Relaxed structures from a DFT study of interstitial As in AlSb (F-43m)

They can include metastable forms and reference structures, such as a clean host or a free molecule. Learned potentials proposed many of the starting structures, and made any amorphous part.

A periodic cell (Al27AsSb27, charge -3), relaxed in r2SCAN+rVV10:
55
Lattice="9.2372 0 -9.2372 0 9.2372 -9.2372 9.2372 9.2372 0" pbc="T T T"
Sb 13.904 13.889 -17.106
Sb 10.789 10.83 -16.892
Sb 16.93 16.974 -16.922
Al 15.28 12.372 -15.293
Al 12.462 15.251 -15.231
As 13.816 13.719 -13.87
Sb 17.09 13.872 -13.903
Sb 13.839 17.131 -13.85
Sb 10.743 7.729 -13.836
Sb 13.855 10.542 -13.829
Sb 7.701 10.804 -13.831
Sb 10.587 13.906 -13.77
Al 15.195 15.222 -12.487
Al 12.398 12.377 -12.4
Al 9.259 3.113 -12.318
Al 12.299 6.198 -12.288
Al 9.19 9.22 -12.25
Sb 7.58 7.599 -10.872
Sb 10.754 4.647 -10.751
Sb 10.785 10.792 -10.794
Sb 16.912 10.823 -10.772
Sb 10.764 16.975 -10.758
Sb 13.842 7.736 -10.735
Sb 4.621 10.797 -10.75
Sb 7.711 13.863 -10.732
Sb 13.79 13.87 -10.589
Al 12.322 3.114 -9.255
Al 6.206 9.221 -9.258
Al 9.235 0.061 -9.214
Al 6.134 3.112 -9.182
Al 3.048 6.18 -9.169
Al 9.219 6.248 -9.232
Al 12.252 9.23 -9.197
Al 9.229 12.271 -9.221
Sb 7.701 4.651 -7.692
Sb 4.612 7.734 -7.709
Sb 7.661 10.792 -7.659
Sb 13.831 10.8 -7.692
Sb 10.748 13.863 -7.704
Sb 10.848 7.619 -7.601
Al 0.046 6.179 -6.164
Al 6.158 6.202 -6.153
Al 3.058 9.197 -6.151
Al 9.257 9.231 -6.195
Al 6.152 0.081 -6.146
Al 3.067 3.115 -6.144
Al 9.201 3.127 -6.118
Sb 4.614 4.662 -4.6
Sb 7.708 7.742 -4.611
Sb 10.758 10.801 -4.616
Al 3.067 0.078 -3.064
Al 6.156 3.112 -3.054
Al 9.152 6.194 -3.037
Al 6.167 9.194 -3.043
Al 6.173 6.186 -0.046

A periodic cell (Al27AsSb27, charge -1), relaxed in r2SCAN+rVV10:
55
Lattice="9.2372 0 -9.2372 0 9.2372 -9.2372 9.2372 9.2372 0" pbc="T T T"
Sb 13.921 13.861 -16.964
Sb 10.845 10.857 -16.897
Sb 16.899 16.93 -16.904
Al 9.239 12.299 -15.387
Al 12.342 15.34 -15.401
Al 15.398 18.455 -15.403
Sb 10.794 7.67 -13.909
Sb 7.7 10.745 -13.876
Sb 13.894 10.733 -13.896
Sb 10.782 13.782 -13.886
Sb 16.976 13.866 -13.927
Sb 13.918 16.898 -13.918
Al 9.257 9.204 -12.353
Al 12.354 12.266 -12.351
Al 6.154 12.258 -12.325
Al 15.412 15.343 -12.348
Al 9.418 15.449 -12.285
As 11.781 16.396 -11.777
Sb 16.896 10.858 -10.854
Sb 7.733 13.786 -10.894
Sb 10.803 4.643 -10.801
Sb 7.705 7.674 -10.812
Sb 13.902 7.669 -10.797
Sb 10.809 10.724 -10.808
Sb 4.626 10.775 -10.755
Sb 13.902 13.783 -10.789
Sb 9.852 16.519 -9.835
Al 12.312 15.45 -9.425
Al 6.184 9.217 -9.251
Al 12.352 9.202 -9.255
Al 9.277 12.306 -9.282
Al 6.248 15.348 -9.303
Al 9.247 6.158 -9.246
Al 15.395 12.298 -9.242
Al 9.094 0.324 -9.102
Sb 4.618 7.659 -7.766
Sb 10.899 13.789 -7.754
Sb 7.717 4.593 -7.715
Sb 10.813 7.671 -7.702
Sb 13.877 10.747 -7.704
Sb 7.743 10.764 -7.736
Al 9.309 15.352 -6.266
Al 6.183 6.139 -6.177
Al 3.108 9.201 -6.205
Al 9.257 9.215 -6.177
Al 6.196 12.287 -6.19
Al 12.32 12.255 -6.162
Sb 4.644 4.576 -4.651
Sb 7.773 7.658 -4.61
Sb 10.76 10.771 -4.617
Al 3.173 0.089 -3.158
Al 0.018 3.127 -3.114
Al 3.122 6.152 -3.127
Al 6.202 9.197 -3.11
Al 3.112 3.124 -0.013

A periodic cell (Al27AsSb27, charge +1), relaxed in r2SCAN+rVV10:
55
Lattice="9.2372 0 -9.2372 0 9.2372 -9.2372 9.2372 9.2372 0" pbc="T T T"
Sb 13.846 13.832 -16.972
Sb 16.915 16.904 -16.952
Sb 10.805 10.813 -16.885
Al 9.3 12.36 -15.329
Sb 13.901 16.944 -14.065
Sb 10.766 7.673 -13.865
Sb 13.857 10.747 -13.88
Sb 16.925 13.802 -13.916
Sb 7.747 10.817 -13.82
Sb 10.832 13.898 -13.803
Al 6.224 6.141 -12.34
Al 9.246 9.206 -12.322
Al 12.296 12.232 -12.337
As 12.983 16.076 -11.66
Sb 10.755 4.603 -10.795
Sb 7.7 7.687 -10.795
Sb 13.829 7.676 -10.802
Sb 4.603 10.792 -10.792
Sb 10.752 10.751 -10.775
Sb 16.918 10.76 -10.809
Sb 7.659 13.837 -10.787
Sb 13.888 13.663 -10.747
Sb 10.576 16.945 -10.736
Al 9.238 6.153 -9.261
Al 6.095 9.181 -9.296
Al 12.306 9.21 -9.264
Al 9.182 12.276 -9.266
Al 3.055 6.141 -9.176
Al 9.161 0.115 -9.109
Al 6.288 3.019 -9.116
Sb 7.636 10.729 -7.756
Sb 4.598 7.683 -7.692
Sb 10.755 7.704 -7.723
Sb 13.827 10.766 -7.717
Sb 10.714 13.807 -7.713
Sb 7.754 4.648 -7.645
Al 6.291 0.122 -6.232
Al 6.136 6.148 -6.161
Al 12.29 6.127 -6.235
Al 9.191 9.224 -6.203
Al 6.13 12.275 -6.208
Al 12.296 12.309 -6.171
Al 9.232 15.378 -6.162
Al 3.07 9.206 -6.149
Sb 10.733 10.762 -4.665
Sb 4.598 4.603 -4.64
Sb 7.674 7.697 -4.642
Al 3.071 0.054 -3.092
Al 6.131 3.078 -3.095
Al 3.062 6.127 -3.096
Al 9.167 6.125 -3.106
Al 6.133 9.205 -3.092
Al 9.23 12.306 -3.098
Al 3.058 3.074 -0.025
Al 6.126 6.147 -0.029

A periodic cell (Al27AsSb27, charge -2, atomic moments summing to 0.5 μB), relaxed in r2SCAN+rVV10:
55
Lattice="9.2372 0 -9.2372 0 9.2372 -9.2372 9.2372 9.2372 0" pbc="T T T"
Sb 13.89 13.889 -17.054
Sb 10.792 10.809 -16.895
Sb 16.924 16.976 -16.917
Al 15.284 12.312 -15.304
Al 12.457 15.343 -15.248
As 13.814 13.821 -13.87
Sb 17.024 13.867 -13.884
Sb 10.734 7.701 -13.831
Sb 13.853 10.54 -13.833
Sb 7.714 10.814 -13.829
Sb 10.657 13.893 -13.793
Sb 13.839 17.197 -13.847
Al 15.201 15.311 -12.467
Al 12.4 12.313 -12.386
Al 9.236 3.108 -12.308
Al 12.298 6.178 -12.289
Al 9.197 9.226 -12.261
Sb 7.599 7.625 -10.853
Sb 10.776 10.793 -10.782
Sb 16.91 10.8 -10.775
Sb 10.772 16.98 -10.76
Sb 10.749 4.642 -10.748
Sb 13.834 7.71 -10.729
Sb 4.622 10.81 -10.738
Sb 7.704 13.867 -10.749
Sb 13.805 13.867 -10.636
Al 6.191 9.225 -9.253
Al 9.234 0.046 -9.214
Al 6.146 3.104 -9.2
Al 12.314 3.109 -9.239
Al 3.042 6.171 -9.19
Al 9.218 6.239 -9.23
Al 12.264 9.237 -9.202
Al 9.226 12.288 -9.222
Sb 7.707 4.641 -7.692
Sb 4.62 7.705 -7.713
Sb 7.668 10.79 -7.672
Sb 13.832 10.811 -7.705
Sb 10.751 13.866 -7.694
Sb 10.826 7.647 -7.62
Al 6.164 0.111 -6.157
Al 0.013 6.167 -6.167
Al 6.16 6.178 -6.153
Al 3.05 9.163 -6.16
Al 9.246 9.236 -6.182
Al 3.067 3.107 -6.145
Al 9.223 3.114 -6.127
Sb 4.611 4.649 -4.602
Sb 7.721 7.704 -4.613
Sb 10.739 10.816 -4.617
Al 3.052 0.113 -3.051
Al 6.154 3.105 -3.059
Al 9.197 6.179 -3.031
Al 6.176 9.159 -3.038
Al 6.182 6.179 -0.025

A periodic cell (Al27AsSb27, atomic moments summing to 0.4 μB), relaxed in r2SCAN+rVV10:
55
Lattice="9.2372 0 -9.2372 0 9.2372 -9.2372 9.2372 9.2372 0" pbc="T T T"
Sb 13.91 13.847 -16.967
Sb 10.847 10.825 -16.916
Sb 16.884 16.935 -16.862
Al 6.153 9.247 -15.376
Al 9.241 12.296 -15.408
Al 12.355 15.359 -15.422
Sb 10.802 7.673 -13.894
Sb 13.89 10.743 -13.906
Sb 7.72 10.761 -13.866
Sb 10.812 13.779 -13.916
Sb 16.974 13.853 -13.92
Sb 13.919 16.902 -13.906
Al 9.366 15.417 -12.369
Al 15.435 15.355 -12.35
Al 9.266 9.209 -12.346
Al 6.177 12.29 -12.338
Al 12.362 12.269 -12.346
As 11.725 16.373 -11.737
Sb 16.883 10.855 -10.87
Sb 10.807 4.63 -10.801
Sb 7.72 7.676 -10.81
Sb 13.898 7.673 -10.798
Sb 10.818 10.735 -10.808
Sb 4.645 10.777 -10.772
Sb 7.747 13.819 -10.841
Sb 13.925 13.787 -10.803
Sb 9.838 16.49 -9.838
Al 12.34 15.379 -9.372
Al 9.259 6.152 -9.255
Al 6.19 9.214 -9.262
Al 12.353 9.205 -9.258
Al 9.299 12.299 -9.269
Al 6.221 15.372 -9.274
Al 15.403 12.299 -9.236
Al 9.029 0.32 -9.085
Sb 4.619 7.666 -7.769
Sb 7.724 4.599 -7.722
Sb 10.814 7.674 -7.713
Sb 13.88 10.748 -7.711
Sb 7.738 10.766 -7.745
Sb 10.884 13.79 -7.717
Al 6.179 6.134 -6.192
Al 3.109 9.195 -6.195
Al 9.26 9.219 -6.198
Al 6.197 12.288 -6.195
Al 12.348 12.255 -6.155
Al 9.303 15.36 -6.228
Sb 4.649 4.592 -4.647
Sb 7.749 7.681 -4.639
Sb 10.758 10.772 -4.635
Al 3.165 0.092 -3.178
Al 0.026 3.118 -3.112
Al 3.119 6.147 -3.116
Al 6.181 9.202 -3.117
Al 3.112 3.104 -0.026

A periodic cell (Al27AsSb27, charge +1), relaxed in r2SCAN+rVV10:
55
Lattice="9.2372 0 -9.2372 0 9.2372 -9.2372 9.2372 9.2372 0" pbc="T T T"
Al 15.355 15.326 -18.437
Sb 16.84 16.787 -16.85
Sb 13.858 13.871 -16.798
Sb 10.37 10.654 -16.676
Al 12.263 9.246 -15.368
Al 15.382 18.433 -15.356
Al 15.405 12.265 -15.327
Al 18.452 15.327 -15.324
Sb 7.832 10.696 -13.915
Sb 10.8 7.609 -13.808
Sb 13.786 10.781 -13.826
Sb 16.912 13.811 -13.776
Sb 10.754 13.928 -13.763
Sb 13.843 16.945 -13.779
Al 6.421 12.365 -12.47
Al 6.14 6.137 -12.274
Al 9.299 9.185 -12.275
Al 15.279 9.199 -12.291
Al 12.28 12.328 -12.271
Al 3.097 9.298 -12.218
Al 18.398 12.235 -12.229
Sb 5.02 10.728 -11.011
Sb 7.755 7.631 -10.762
Sb 10.73 4.603 -10.721
Sb 13.81 7.641 -10.71
Sb 16.773 10.734 -10.73
Sb 10.775 10.766 -10.736
Sb 7.738 13.881 -10.733
Sb 13.804 13.88 -10.735
Sb 10.769 17.02 -10.655
Al 3.725 12.431 -9.5
Al 3.047 6.167 -9.176
Al 6.268 9.207 -9.217
Al 12.29 9.216 -9.191
Al 18.235 9.156 -9.15
Al 9.253 12.314 -9.199
Al 15.295 12.306 -9.195
Al 9.226 6.148 -9.123
Sb 7.577 4.667 -7.687
Sb 4.577 7.791 -7.72
Sb 7.72 10.783 -7.652
Sb 10.749 7.715 -7.627
Sb 13.829 10.736 -7.639
Sb 10.778 13.841 -7.641
Al 6.096 6.255 -6.151
Al 3.068 3.051 -6.114
Al 9.134 3.278 -6.074
Al 12.275 6.202 -6.079
Al 9.222 9.252 -6.076
Sb 4.68 4.579 -4.638
Sb 7.656 7.722 -4.564
Sb 10.771 10.784 -4.541
Al 3.164 6.068 -3.072
Al 9.233 6.256 -2.991
As 1.783 1.943 -0.706

A periodic cell (Al27AsSb27, charge +1), relaxed in r2SCAN+rVV10:
55
Lattice="9.2372 0 -9.2372 0 9.2372 -9.2372 9.2372 9.2372 0" pbc="T T T"
Sb 13.863 13.818 -17.264
Sb 10.781 10.802 -16.989
Sb 16.93 16.862 -17.033
Al 12.422 15.307 -15.571
Al 9.237 6.201 -15.413
Al 12.308 9.322 -15.392
Al 9.299 12.306 -15.382
Al 15.49 18.4 -15.446
Sb 10.773 7.745 -13.88
Sb 7.725 10.748 -13.882
Sb 13.864 10.885 -13.858
Sb 16.898 13.886 -13.906
Sb 13.862 16.963 -13.86
Sb 10.843 13.883 -13.822
As 13.919 14.138 -13.838
Al 9.241 9.235 -12.305
Al 15.408 9.317 -12.327
Al 18.412 12.297 -12.328
Al 12.223 18.394 -12.267
Al 12.35 12.35 -12.154
Al 6.065 6.066 -12.1
Sb 10.715 4.659 -10.865
Sb 13.832 7.762 -10.852
Sb 4.615 10.699 -10.856
Sb 7.727 13.797 -10.88
Sb 7.7 7.694 -10.77
Sb 10.76 10.76 -10.736
Sb 16.923 10.803 -10.725
Sb 10.775 16.855 -10.691
Sb 13.826 13.807 -10.444
Al 9.24 6.157 -9.231
Al 6.147 9.223 -9.247
Al 12.319 9.225 -9.226
Al 9.229 12.327 -9.237
Al 9.237 18.464 -9.244
Al 6.213 3.022 -9.042
Al 3.039 6.162 -9.024
Sb 10.784 7.687 -7.697
Sb 7.707 10.755 -7.735
Sb 7.752 4.653 -7.616
Sb 4.637 7.755 -7.626
Sb 13.851 10.696 -7.616
Sb 10.742 13.788 -7.594
Al 6.117 12.363 -6.33
Al 9.232 9.227 -6.178
Al 3.093 3.026 -6.094
Al 6.168 6.18 -6.116
Sb 4.618 4.622 -4.618
Sb 7.703 7.737 -4.598
Sb 10.747 10.74 -4.595
Al 6.143 3.027 -3.137
Al 3.068 6.184 -3.123
Al 9.246 6.183 -3.084
Al 3.01 3.025 -0.194
Al 6.183 6.164 -0.212

A periodic cell (Al64AsSb64, charge -1), relaxed in r2SCAN+rVV10:
129
Lattice="-12.3163 0 12.3163 0 12.3163 12.3163 -12.3163 12.3163 0" pbc="T T T"
Al -0.221 0.332 0.215
Al -6.167 3.088 3.089
Al -3.095 6.193 3.098
Al -3.162 0.052 3.161
Sb -4.626 4.631 4.626
Sb -7.706 7.693 4.599
Sb -10.785 10.776 4.588
Sb -13.86 13.88 4.631
Al -6.094 0.024 6.095
Al -12.312 6.175 6.137
Al -15.37 9.225 6.143
Al -9.234 9.248 6.134
Al -12.312 12.317 6.14
Al -9.239 3.082 6.178
Al -3.088 3.089 6.167
Al -6.158 6.186 6.157
Al -12.323 18.448 6.156
Sb -7.696 4.638 7.697
Sb -10.777 7.717 7.685
Sb -4.6 7.692 7.707
Sb -13.857 10.788 7.686
Sb -7.686 10.776 7.686
Sb -16.939 13.868 7.701
Sb -10.77 13.851 7.683
Sb -13.862 16.917 7.697
Al -9.127 0.074 9.134
Al -12.314 3.136 9.234
Al -6.176 3.083 9.241
Al -15.399 6.173 9.23
Al -9.231 6.188 9.231
Al -6.136 9.248 9.234
Al -12.318 9.252 9.231
Al -15.408 12.312 9.234
Al -9.225 12.319 9.226
Al -12.307 15.39 9.231
Al -15.41 18.429 9.251
Sb -13.841 19.975 10.703
Sb -10.779 4.666 10.779
Sb -13.864 7.718 10.775
Sb -7.685 7.717 10.777
Sb -16.957 10.775 10.765
Sb -10.771 10.786 10.771
Sb -4.59 10.776 10.785
Sb -13.855 13.849 10.764
Sb -20.026 13.886 10.795
Sb -7.683 13.852 10.77
Sb -16.953 16.911 10.781
Sb -10.767 16.924 10.768
Sb -11.726 22.701 11.73
Al -15.437 3.146 12.331
Al -9.235 3.135 12.316
Al -12.326 6.191 12.327
Al -6.14 6.173 12.314
Al -15.41 9.254 12.318
Al -9.231 9.252 12.319
Al -18.482 12.325 12.31
Al -12.313 12.322 12.316
Al -6.141 12.317 12.312
Al -15.385 15.394 12.314
Al -9.231 15.39 12.308
Al -6.151 18.448 12.325
Al -12.302 18.488 12.304
Al -15.322 21.553 12.293
Sb -20.065 10.784 13.79
Sb -13.839 16.938 13.841
Sb -16.9 20.029 13.829
Sb -10.697 19.976 13.839
Sb -13.87 4.659 13.871
Sb -16.948 7.706 13.853
Sb -10.774 7.718 13.865
Sb -13.855 10.785 13.86
Sb -7.686 10.788 13.857
Sb -16.925 13.852 13.85
Sb -10.763 13.85 13.858
Sb -4.631 13.88 13.859
Sb -23.074 13.979 13.922
Sb -7.695 16.916 13.861
Sb -19.999 16.963 13.859
Sb -13.98 23.16 13.978
Al -12.29 21.554 15.316
Al -12.331 3.146 15.438
Al -9.23 6.174 15.402
Al -6.146 9.226 15.374
Al -18.513 9.255 15.361
Al -12.315 9.253 15.414
Al -21.565 12.318 15.369
Al -15.398 12.316 15.408
Al -9.233 12.313 15.41
Al -18.463 15.4 15.386
Al -12.314 15.394 15.387
Al -9.249 18.427 15.409
Al -15.38 18.478 15.379
Sb -16.932 10.754 16.936
Sb -20.008 13.848 16.912
Sb -13.842 13.853 16.937
Sb -7.7 13.867 16.941
Sb -16.922 16.942 16.924
Sb -23.078 16.953 16.95
Sb -20.004 20.026 16.933
Sb -13.826 20.029 16.895
Sb -16.935 23.064 16.935
Sb -13.851 7.705 16.952
Sb -10.763 10.775 16.959
Sb -10.779 16.91 16.954
Al -15.359 9.254 18.518
Al -18.462 12.32 18.461
Al -12.304 12.322 18.49
Al -21.539 15.389 18.463
Al -15.385 15.401 18.466
Al -18.465 18.477 18.466
Al -21.538 21.546 18.506
Sb -19.906 23.13 19.909
Sb -16.914 13.849 20.007
Sb -10.789 13.885 20.032
Sb -20 16.926 20.001
Sb -13.855 16.965 19.997
Sb -23.107 19.959 19.983
Sb -16.927 20.025 20.002
Sb -13.787 10.783 20.069
Al -18.462 15.39 21.54
Al -21.539 18.465 21.541
Al -18.5 21.545 21.537
Al -15.372 12.317 21.563
Al -24.483 21.607 21.603
As -22.143 22.56 22.146
Sb -13.925 13.98 23.069
Sb -16.947 16.954 23.079
Sb -19.977 19.958 23.106
Al -21.594 21.609 24.48

A periodic cell (Al64AsSb64, charge +1), relaxed in r2SCAN+rVV10:
129
Lattice="-12.3163 0 12.3163 0 12.3163 12.3163 -12.3163 12.3163 0" pbc="T T T"
Al -0.058 0.139 0.142
Al -6.014 6.101 0.14
Al -9.229 9.242 0.077
Al -6.13 3.096 3.095
Al -9.233 6.163 3.098
Al -12.306 9.238 3.096
Al -6.152 9.248 3.113
Al -15.379 12.344 3.093
Al -9.223 12.318 3.112
Sb -4.602 4.639 4.636
Sb -7.695 7.702 4.63
Sb -10.769 10.776 4.632
Sb -13.836 13.87 4.637
Al -6.012 0.142 6.098
Al -9.232 3.092 6.168
Al -12.304 6.166 6.168
Al -6.152 6.17 6.169
Al -15.377 9.239 6.166
Al -9.226 9.245 6.173
Al -3.081 9.238 6.157
Al -12.303 12.32 6.17
Al -15.353 15.437 6.167
Al -9.232 15.389 6.157
Sb -7.694 4.63 7.702
Sb -10.766 7.705 7.707
Sb -4.613 7.707 7.707
Sb -13.841 10.776 7.703
Sb -7.686 10.786 7.709
Sb -16.87 13.916 7.742
Sb -10.766 13.858 7.707
Sb -13.822 16.965 7.708
Al -12.303 3.091 9.242
Al -6.151 3.113 9.247
Al -15.373 6.161 9.241
Al -9.225 6.171 9.247
Al -3.082 6.155 9.239
Al -18.39 9.244 9.245
Al -12.3 9.246 9.248
Al -6.149 9.247 9.247
Al -0.067 9.22 9.223
Al -15.359 12.319 9.249
Al -9.224 12.325 9.248
Al -12.315 15.391 9.24
Al -9.245 18.407 9.227
Al -9.218 0.076 9.254
Al -3.074 12.323 9.251
Al -6.148 15.398 9.251
Sb -10.769 4.629 10.779
Sb -13.842 7.702 10.778
Sb -7.686 7.708 10.787
Sb -16.898 10.786 10.788
Sb -10.762 10.787 10.786
Sb -4.61 10.788 10.79
Sb -19.999 13.894 10.789
Sb -13.84 13.86 10.791
Sb -7.683 13.864 10.79
Sb -16.925 16.945 10.791
Sb -10.782 16.912 10.791
Sb -13.875 20.001 10.79
Al -15.377 3.096 12.343
Al -9.224 3.112 12.322
Al -12.303 6.17 12.32
Al -15.359 9.248 12.321
Al -9.226 9.246 12.325
Al -3.075 9.247 12.323
Al -18.493 12.295 12.297
Al -12.296 12.325 12.327
Al -6.144 12.328 12.33
Al -15.401 15.384 12.322
Al -9.22 15.399 12.327
Al -18.462 18.49 12.327
Al -12.329 18.456 12.313
Sb -16.948 13.836 13.842
Sb -13.835 4.638 13.87
Sb -16.872 7.742 13.917
Sb -10.767 7.706 13.86
Sb -20.003 10.783 13.888
Sb -13.841 10.789 13.862
Sb -7.683 10.787 13.863
Sb -23.047 13.915 13.916
Sb -10.76 13.867 13.867
Sb -4.606 13.869 13.866
Sb -19.996 16.945 13.863
Sb -13.86 16.922 13.859
Sb -7.69 16.937 13.883
Sb -16.919 20.025 13.871
Sb -10.796 19.99 13.864
Sb -13.856 23.093 13.884
Al -15.352 6.168 15.436
Al -9.234 6.154 15.389
Al -12.315 9.239 15.392
Al -6.149 9.248 15.398
Al -15.398 12.32 15.389
Al -9.221 12.324 15.398
Al -24.621 15.435 15.435
Al -18.467 15.384 15.388
Al -12.313 15.395 15.4
Al -15.389 18.468 15.4
Sb -16.926 10.79 16.947
Sb -10.783 10.79 16.913
Sb -19.998 13.859 16.948
Sb -13.858 13.856 16.929
Sb -7.691 13.882 16.935
Sb -16.928 16.922 16.929
Sb -10.778 16.935 16.942
Sb -19.998 20 16.913
Sb -13.85 20.01 16.939
Sb -16.905 23.094 16.932
Sb -13.822 7.708 16.966
Sb -23.079 16.964 16.966
Al -9.249 9.22 18.403
Al -18.46 12.325 18.492
Al -12.326 12.31 18.462
Al -15.387 15.396 18.475
Al -24.582 18.521 18.521
Al -18.476 18.456 18.459
Sb -19.953 23.136 19.802
Sb -13.875 10.79 20.004
Sb -16.92 13.867 20.028
Sb -10.789 13.856 19.999
Sb -19.998 16.914 20.005
Sb -13.844 16.935 20.012
Sb -16.923 19.988 19.994
Sb -23.039 20.062 20.065
As -20.873 22.241 22.225
Sb -13.854 13.883 23.098
Sb -16.906 16.934 23.096
Sb -19.956 19.811 23.146
Sb -23.298 23.137 23.149

A periodic cell (Al64AsSb64, atomic moments summing to 0.4 μB), relaxed in r2SCAN+rVV10:
129
Lattice="-12.3163 0 12.3163 0 12.3163 12.3163 -12.3163 12.3163 0" pbc="T T T"
Al -3.123 3.134 0.017
Al -6.14 6.129 0.021
Al -0.251 0.321 0.239
Al -6.171 3.092 3.095
Al -0.018 3.133 3.119
Al -9.233 6.123 3.109
Al -3.096 6.182 3.093
Al -6.193 9.244 3.058
Al -9.249 12.309 3.066
Al -3.181 0.069 3.188
Sb -4.622 4.627 4.63
Sb -7.701 7.694 4.621
Sb -10.786 10.777 4.606
Sb -13.859 13.882 4.646
Al -6.105 0.034 6.112
Al -0.022 6.128 6.138
Al -9.239 3.084 6.178
Al -3.085 3.095 6.18
Al -12.315 6.171 6.152
Al -6.153 6.174 6.166
Al -15.375 9.234 6.156
Al -9.237 9.246 6.15
Al -12.313 12.32 6.156
Sb -7.7 4.636 7.704
Sb -10.78 7.714 7.694
Sb -4.611 7.705 7.707
Sb -13.855 10.788 7.697
Sb -7.689 10.781 7.69
Sb -16.934 13.868 7.711
Sb -10.766 13.853 7.693
Sb -13.857 16.927 7.712
Al -9.142 0.061 9.134
Al -12.317 3.122 9.236
Al -6.173 3.084 9.241
Al -15.394 6.17 9.236
Al -9.237 6.183 9.237
Al -6.15 9.248 9.241
Al -12.317 9.251 9.239
Al -15.398 12.319 9.242
Al -9.227 12.316 9.235
Al -3.074 12.309 9.244
Al -12.306 15.387 9.238
Al -15.416 18.449 9.239
Al -9.224 18.448 9.225
Sb -13.856 19.995 10.741
Sb -10.783 4.652 10.78
Sb -13.862 7.714 10.777
Sb -7.694 7.714 10.781
Sb -16.947 10.776 10.766
Sb -10.773 10.787 10.779
Sb -4.608 10.78 10.79
Sb -20.027 13.869 10.79
Sb -13.849 13.852 10.779
Sb -7.685 13.851 10.776
Sb -16.949 16.922 10.786
Sb -10.767 16.923 10.776
Sb -11.739 22.659 11.747
Al -9.239 3.121 12.311
Al -12.327 6.182 12.326
Al -6.152 6.171 12.316
Al -15.405 9.25 12.317
Al -9.236 9.25 12.322
Al -18.478 12.318 12.307
Al -12.312 12.319 12.325
Al -6.155 12.317 12.325
Al -15.386 15.397 12.316
Al -9.229 15.387 12.316
Al -12.301 18.482 12.309
Al -15.363 21.57 12.322
Sb -20.058 10.779 13.801
Sb -16.936 13.856 13.844
Sb -13.844 16.942 13.846
Sb -16.916 20.021 13.843
Sb -13.87 4.646 13.868
Sb -16.946 7.709 13.857
Sb -10.779 7.714 13.862
Sb -13.859 10.783 13.86
Sb -7.696 10.784 13.867
Sb -10.767 13.854 13.864
Sb -4.64 13.88 13.865
Sb -23.073 13.956 13.92
Sb -7.7 16.924 13.866
Sb -20.007 16.954 13.856
Sb -10.73 19.986 13.869
Sb -14.005 23.163 14.008
Al -9.236 6.171 15.395
Al -12.319 9.248 15.407
Al -6.151 9.231 15.383
Al -15.406 12.317 15.395
Al -9.237 12.316 15.411
Al -18.472 15.398 15.384
Al -12.316 15.397 15.39
Al -15.387 18.476 15.387
Al -12.318 21.565 15.363
Sb -13.861 7.708 16.945
Sb -16.939 10.763 16.93
Sb -20.012 13.847 16.913
Sb -13.859 13.858 16.925
Sb -7.705 13.868 16.944
Sb -23.079 16.947 16.945
Sb -16.928 16.934 16.922
Sb -20 20.012 16.927
Sb -13.842 20.02 16.917
Sb -10.771 10.775 16.952
Sb -10.784 16.919 16.954
Sb -16.949 23.068 16.954
Al -15.376 9.252 18.502
Al -18.469 12.318 18.462
Al -12.316 12.326 18.471
Al -21.544 15.385 18.464
Al -15.392 15.399 18.468
Al -18.464 18.471 18.467
Al -21.526 21.555 18.474
Sb -23.073 19.942 19.945
Sb -19.919 23.125 19.921
Sb -16.921 13.845 20.005
Sb -10.797 13.873 20.024
Sb -19.999 16.919 19.999
Sb -13.861 16.954 20.002
Sb -16.923 20.013 20.001
Sb -13.803 10.783 20.053
Al -18.466 15.383 21.544
Al -24.528 21.524 21.523
Al -18.473 21.554 21.526
As -22.21 22.532 22.201
Sb -13.931 13.959 23.066
Sb -16.947 16.948 23.078
Sb -19.947 19.945 23.074
Al -21.532 21.518 24.53

A periodic cell (Al27AsSb27, charge -1), relaxed in r2SCAN+rVV10:
55
Lattice="9.2372 0 -9.2372 0 9.2372 -9.2372 9.2372 9.2372 0" pbc="T T T"
Al 15.386 15.36 -18.431
Sb 17.028 16.861 -16.962
Sb 10.782 10.736 -16.937
Sb 13.834 13.846 -16.885
Al 6.496 9.369 -15.519
Al 9.238 12.269 -15.412
Al 12.353 15.371 -15.245
Sb 10.709 13.758 -13.868
Sb 16.914 13.861 -13.889
Sb 10.816 7.667 -13.834
Sb 7.789 10.807 -13.79
Sb 13.857 10.753 -13.837
As 13.211 15.959 -12.918
Al 12.364 18.306 -12.354
Al 9.289 9.208 -12.286
Al 6.156 12.273 -12.282
Al 12.289 12.277 -12.291
Al 18.424 12.305 -12.339
Al 9.23 15.327 -12.29
Al 15.402 15.316 -12.277
Sb 10.74 4.581 -10.772
Sb 7.665 7.699 -10.824
Sb 4.589 10.706 -10.804
Sb 16.947 10.74 -10.779
Sb 13.85 7.664 -10.734
Sb 10.801 10.722 -10.706
Sb 7.69 13.81 -10.731
Sb 13.873 13.752 -10.718
Sb 10.742 16.901 -10.74
Al 9.167 6.133 -9.27
Al 15.447 12.284 -9.261
Al 6.146 9.213 -9.238
Al 3.074 12.287 -9.238
Al 9.242 12.271 -9.195
Al 12.308 15.332 -9.236
Al 9.247 18.432 -9.24
Al 12.307 9.158 -9.14
Sb 13.911 10.809 -7.762
Sb 7.69 4.582 -7.692
Sb 4.619 7.65 -7.7
Sb 10.714 7.567 -7.68
Sb 7.699 10.715 -7.675
Sb 10.814 13.784 -7.651
Al 3.101 9.207 -6.156
Al 6.154 12.275 -6.164
Al 0.058 6.114 -6.14
Al 6.148 6.11 -6.141
Al 9.241 9.17 -6.132
Al 12.329 12.203 -6.113
Sb 13.437 8.612 -5.602
Sb 4.616 4.559 -4.599
Sb 7.679 7.644 -4.587
Sb 10.742 10.719 -4.542
Al 6.146 9.198 -3.055
Al 3.089 6.104 -3.043
